Relaxed structures: LaIr3

Biaxial strain was applied to LaIr3 in the (0001) plane. Positive strain is tensile. The atoms and the rest of the lattice relaxed, so that the only stress is the imposed one.

LaIr3 (R-3m), -1.6% biaxial strain in the (0001) plane, relaxed in PBEsol:
{"group": "R-3m", "cell": {"a": 5.26, "c": 26.692}, "sites": [["Ir", "3b", 0, 0, 0.5], ["Ir", "6c", 0, 0, 0.3322], ["Ir", "18h", 0.0026, 0.5013, 0.0802], ["La", "3a", 0, 0, 0], ["La", "6c", 0, 0, 0.14]]}

LaIr3 (R-3m), -0.8% biaxial strain in the (0001) plane, relaxed in PBEsol:
{"group": "R-3m", "cell": {"a": 5.303, "c": 26.532}, "sites": [["Ir", "3b", 0, 0, 0.5], ["Ir", "6c", 0, 0, 0.332], ["Ir", "18h", 0.0033, 0.5017, 0.0802], ["La", "3a", 0, 0, 0], ["La", "6c", 0, 0, 0.1399]]}

LaIr3 (R-3m), +0.8% biaxial strain in the (0001) plane, relaxed in PBEsol:
{"group": "R-3m", "cell": {"a": 5.388, "c": 26.221}, "sites": [["Ir", "3b", 0, 0, 0.5], ["Ir", "6c", 0, 0, 0.3316], ["Ir", "18h", 0.005, 0.5025, 0.0803], ["La", "3a", 0, 0, 0], ["La", "6c", 0, 0, 0.14]]}

LaIr3 (R-3m), +1.6% biaxial strain in the (0001) plane, relaxed in PBEsol:
{"group": "R-3m", "cell": {"a": 5.431, "c": 26.069}, "sites": [["Ir", "3b", 0, 0, 0.5], ["Ir", "6c", 0, 0, 0.3314], ["Ir", "18h", 0.0061, 0.503, 0.0803], ["La", "3a", 0, 0, 0], ["La", "6c", 0, 0, 0.14]]}

LaIr3 (R-3m), +1.6% biaxial strain in the (0001) plane, other dimensions held, relaxed in PBEsol:
{"group": "R-3m", "cell": {"a": 5.431, "c": 26.376}, "sites": [["Ir", "3b", 0, 0, 0.5], ["Ir", "6c", 0, 0, 0.3313], ["Ir", "18h", 0.0062, 0.5031, 0.08], ["La", "3a", 0, 0, 0], ["La", "6c", 0, 0, 0.1397]]}
